PbVS3 (Cmc21)

PbVS3 was modelled from BaVS3 (Cmc21) by replacing Ba by Pb.

How was it computed?
VASP relaxed the cell in PBEsol, with PBE PAW potentials (S, V_sv, Pb_d), a 520 eV cutoff, Gaussian smearing of 0.1 eV. That geometry also served for the hybrid HSE06 (VASP). A copy was also relaxed with the machine-learned potential SevenNet-0.

Computing times, on virtual CPUs of a shared Intel Xeon server
Method | k-points | One run
PBEsol (VASP) | 5×5×6 | not given
r2SCAN (VASP) | 5×5×6 | not given
OFR2 (VASP) | 5×5×6 | not given
HSE03 (VASP) | 3×3×3 | not given
HSE06 (VASP) | 3×3×3 | not given
SevenNet-0 | n/a | under 1 s on 1 CPU
PBEsol+DMFT (w2dynamics) | 6×6×6 | 7 min on 8 CPUs
One run is the wall time to compute the 10-atom cell from scratch, at fixed geometry with those k-points, plus any analysis of its bands, orbitals and charges, which differs between methods. DMFT's k-points and times are for primitive cells, which can have fewer atoms, and one run covers its bands and all the iterations of its loop.

A machine-learned potential finds that this structure, once disturbed, distorts and gains at least 19 meV per atom. Spin-orbit coupling is left out of the properties listed below, though the crystal holds Pb. The formation energy's elemental references include the S8 molecule. The spins were started parallel, and another order may lie lower.

What does the calculation predict?
Property | Method and value
Band gap (eV) | PBEsol gives 0.00, HSE06 gives 1.43
Formation energy (eV/atom) | PBEsol gives −0.632, SevenNet-0 gives −0.634
Spin moment per atom (μB) | PBEsol gives 0.19, HSE06 gives 0.20
Volume per atom (Å³) | PBEsol gives 22.47, SevenNet-0 gives 23.80

It has no band gap in PBEsol. Dynamical mean-field theory (PBEsol+DMFT in w2dynamics; U = 4.9 eV and J = 0.64 eV on V d; a static U of 3 eV on S p) describes the paramagnet at 600 K. Such results depend on U and J, and some true Mott insulators stay metals. The paramagnet is a bad metal, in which d electrons of V scatter too strongly to form quasiparticles, so it has no mass enhancement. It has unscreened d moments of up to 0.9 μB.

What is known of its stability?
At 0 K, SevenNet-0 finds it unstable, with imaginary vibration at the zone centre (down to 42i cm⁻¹).

Where are the atoms?
data_PbVS3
_symmetry_space_group_name_H-M 'Cmc21'
_symmetry_Int_Tables_number 36
_cell_length_a 6.409
_cell_length_b 12.395
_cell_length_c 5.657
_cell_angle_alpha 90
_cell_angle_beta 90
_cell_angle_gamma 90
loop_
_atom_site_label
_atom_site_fract_x
_atom_site_fract_y
_atom_site_fract_z
S1 0 0.3004 0.0408
S2 0.2588 0.0545 0.0335
V1 0 0.4491 0.2271
Pb1 0 0.1339 0.4172